Relaxed structures: Sn2SSe3

In Sn2SSe3, every Sn atom was replaced by Ti, Ge or W. Each began in the structure of Sn2SSe3, and the atoms and the lattice relaxed within its symmetry.

Sn2SSe3 (P-1), relaxed in r2SCAN+rVV10 (our DFT code):
{"group": "P-1", "cell": {"a": 6.658, "b": 7.565, "c": 7.566, "alpha": 60.01, "beta": 89.72, "gamma": 73.24}, "sites": [["S", "2i", 0.2274, 0.5073, 0.8705], ["Se", "2i", 0.2512, 0.9987, 0.8739], ["Se", "2i", 0.2526, 0.4982, 0.3744], ["Se", "2i", 0.2528, 0.9988, 0.3753], ["Sn", "2i", 0.0006, 0.2528, 0.0001], ["Sn", "2i", 0.001, 0.7486, 0.502]]}

Sn2SSe3 (P-1), relaxed in rVV10 (our DFT code):
{"group": "P-1", "cell": {"a": 6.574, "b": 7.751, "c": 7.751, "alpha": 60.02, "beta": 89.64, "gamma": 72.55}, "sites": [["S", "2i", 0.2351, 0.5049, 0.8714], ["Se", "2i", 0.2617, 0.9946, 0.8756], ["Se", "2i", 0.2627, 0.4951, 0.3753], ["Se", "2i", 0.2632, 0.9951, 0.3769], ["Sn", "2i", 0.0007, 0.7485, 0.502], ["Sn", "2i", 0.0009, 0.2531, 0.0001]]}

Sn2SSe3 (P-1), relaxed in rev-vdW-DF2 (CP2K):
{"group": "P-1", "cell": {"a": 6.593, "b": 7.738, "c": 7.738, "alpha": 60.03, "beta": 89.59, "gamma": 72.56}, "sites": [["S", "2i", 0.2362, 0.5041, 0.8716], ["Se", "2i", 0.2608, 0.9948, 0.8753], ["Se", "2i", 0.2618, 0.9957, 0.3765], ["Se", "2i", 0.2619, 0.495, 0.3751], ["Sn", "2i", 0.0008, 0.2526, 0.0001], ["Sn", "2i", 0.001, 0.7484, 0.5017]]}

Ti2SSe3 (P-1), relaxed in r2SCAN+rVV10 (our DFT code):
{"group": "P-1", "cell": {"a": 6.566, "b": 7.003, "c": 7.004, "alpha": 60.08, "beta": 73.7, "gamma": 74.56}, "sites": [["S", "2i", 0.2193, 0.1341, 0.3759], ["Se", "2i", 0.2458, 0.1258, 0.8711], ["Se", "2i", 0.248, 0.6286, 0.3699], ["Se", "2i", 0.2484, 0.6255, 0.8726], ["Ti", "2i", 0.0006, 0.0053, 0.7438], ["Ti", "2i", 0.003, 0.4922, 0.2505]]}

Ti2SSe3 (P-1), relaxed in rVV10 (our DFT code):
{"group": "P-1", "cell": {"a": 6.601, "b": 7.064, "c": 7.076, "alpha": 60.12, "beta": 72.69, "gamma": 74.62}, "sites": [["S", "2i", 0.2217, 0.1363, 0.3712], ["Se", "2i", 0.2503, 0.1282, 0.8641], ["Se", "2i", 0.2528, 0.632, 0.3631], ["Se", "2i", 0.2535, 0.6259, 0.8674], ["Ti", "2i", 0.0016, 0.0114, 0.74], ["Ti", "2i", 0.0045, 0.4919, 0.2473]]}

Ti2SSe3 (P-1), relaxed in rev-vdW-DF2 (CP2K):
{"group": "P-1", "cell": {"a": 6.603, "b": 6.984, "c": 6.995, "alpha": 60.07, "beta": 73.28, "gamma": 74.78}, "sites": [["S", "2i", 0.2213, 0.1352, 0.373], ["Se", "2i", 0.2497, 0.1275, 0.8662], ["Se", "2i", 0.2518, 0.6308, 0.3653], ["Se", "2i", 0.2526, 0.6257, 0.8694], ["Ti", "2i", 0.0007, 0.009, 0.7405], ["Ti", "2i", 0.003, 0.4937, 0.2478]]}

Ge2SSe3 (P-1), relaxed in r2SCAN+rVV10 (our DFT code):
{"group": "P-1", "cell": {"a": 6.574, "b": 7.093, "c": 7.094, "alpha": 60.05, "beta": 89.71, "gamma": 74.11}, "sites": [["Ge", "2i", 0.0001, 0.2545, 0], ["Ge", "2i", 0.0006, 0.7483, 0.5029], ["S", "2i", 0.2163, 0.5107, 0.8688], ["Se", "2i", 0.2389, 0.0035, 0.8709], ["Se", "2i", 0.2409, 0.0037, 0.3732], ["Se", "2i", 0.241, 0.5011, 0.3728]]}

Ge2SSe3 (P-1), relaxed in rVV10 (our DFT code):
{"group": "P-1", "cell": {"a": 6.398, "b": 7.25, "c": 7.288, "alpha": 60.2, "beta": 73.48, "gamma": 89.55}, "sites": [["Ge", "2i", 0.0008, 0.0006, 0.743], ["Ge", "2i", 0.0033, 0.5037, 0.7462], ["S", "2i", 0.2293, 0.8709, 0.5074], ["Se", "2i", 0.2553, 0.8734, 0.9985], ["Se", "2i", 0.2568, 0.3736, 0.4959], ["Se", "2i", 0.2574, 0.3745, 0.0007]]}

Ge2SSe3 (P-1), relaxed in rev-vdW-DF2 (CP2K):
{"group": "P-1", "cell": {"a": 6.489, "b": 7.189, "c": 7.215, "alpha": 60.18, "beta": 73.59, "gamma": 89.55}, "sites": [["Ge", "2i", 0.0008, 0.0004, 0.7445], ["Ge", "2i", 0.0039, 0.5033, 0.7467], ["S", "2i", 0.227, 0.8709, 0.5066], ["Se", "2i", 0.2509, 0.8728, 0.9988], ["Se", "2i", 0.2528, 0.3741, 0.0013], ["Se", "2i", 0.253, 0.3736, 0.4955]]}

W2SSe3 (P-1), relaxed in r2SCAN+rVV10 (our DFT code):
{"group": "P-1", "cell": {"a": 6.547, "b": 6.745, "c": 7.149, "alpha": 102.68, "beta": 103.17, "gamma": 119.03}, "sites": [["S", "2i", 0.4561, 0.2945, 0.733], ["Se", "2i", 0.0179, 0.1776, 0.2173], ["Se", "2i", 0.0575, 0.7187, 0.2927], ["Se", "2i", 0.4815, 0.8221, 0.781], ["W", "2i", 0.227, 0.695, 0.0131], ["W", "2i", 0.2753, 0.3053, 0.9859]]}

W2SSe3 (P-1), relaxed in rVV10 (our DFT code):
{"group": "P-1", "cell": {"a": 6.651, "b": 6.858, "c": 7.144, "alpha": 103.0, "beta": 103.41, "gamma": 119.0}, "sites": [["S", "2i", 0.4539, 0.2924, 0.7282], ["Se", "2i", 0.0209, 0.1806, 0.2223], ["Se", "2i", 0.061, 0.722, 0.2997], ["Se", "2i", 0.4789, 0.8191, 0.7759], ["W", "2i", 0.2271, 0.6952, 0.0134], ["W", "2i", 0.2751, 0.3052, 0.9852]]}

W2SSe3 (P-1), relaxed in rev-vdW-DF2 (CP2K):
{"group": "P-1", "cell": {"a": 6.57, "b": 6.772, "c": 7.181, "alpha": 102.84, "beta": 103.16, "gamma": 119.01}, "sites": [["S", "2i", 0.4555, 0.2939, 0.7317], ["Se", "2i", 0.0196, 0.1794, 0.22], ["Se", "2i", 0.0592, 0.7205, 0.2961], ["Se", "2i", 0.4801, 0.8203, 0.7783], ["W", "2i", 0.2273, 0.6954, 0.0134], ["W", "2i", 0.275, 0.3049, 0.9855]]}
